Computed properties of CaSn2Se3 (P-3m1)

The starting structure is a calculated one from the Open Quantum Materials Database.

The geometry is from r2SCAN (VASP, 450 eV cutoff) under symmetry constraints. Single-point runs followed with the hybrid HSE06 (VASP). Values from PBEsol (Quantum ESPRESSO) and the machine-learned potential MACE-MPA-0 follow a separate relaxation.

Computing times, on virtual CPUs of a shared Intel Xeon server
Method | k-points | One run
r2SCAN (VASP) | 11×11×4 | not given
r2SCAN (GPAW) | 11×11×4 | 3.6 min on 8 CPUs
PBEsol (Quantum ESPRESSO) | 11×11×4 | not given
TPSS (VASP) | 11×11×4 | not given
SCAN+rVV10 (VASP) | 11×11×4 | not given
HSE06 (VASP) | 6×6×2 | not given
MACE-MPA-0 | n/a | under 1 s on 1 CPU
One run is the wall time to compute the 6-atom cell from scratch, at fixed geometry with those k-points, plus any analysis of its bands, orbitals and charges, which differs between methods.

{"space_group": "P-3m1 (No. 164)", "abc_angstrom": [4.252, 4.252, 10.482], "angles": [90, 90, 120], "sites": [["Ca", "1a", 0, 0, 0], ["Se", "1b", 0, 0, 0.5], ["Se", "2d", 0.6667, 0.3333, 0.1616], ["Sn", "2d", 0.3333, 0.6667, 0.3331]]}

Ca has 6 Se at 2.98 Å; Sn has 6 Se at 3.01 to 3.04 Å.

Property | Method and value
Band gap (eV) | r2SCAN gives 0.55, HSE06 gives 0.72, PBEsol gives 0.17
Formation energy (eV/atom) | r2SCAN gives −1.008, PBEsol gives −0.938, MACE-MPA-0 gives −0.934
Volume per atom (Å³) | r2SCAN gives 27.36, PBEsol gives 26.38, MACE-MPA-0 gives 27.85
Bulk modulus (GPa) | MACE-MPA-0 gives 47
Harmonic-mean electron mass (m_e) | r2SCAN gives 0.187
Harmonic-mean hole mass (m_e) | r2SCAN gives 0.17

In r2SCAN the gap is direct; the valence edge is mainly Se p and Sn s; the conduction edge is mainly Sn p and Se s.

At 0 K, MACE-MPA-0 finds no imaginary vibration in a supercell of 24 atoms.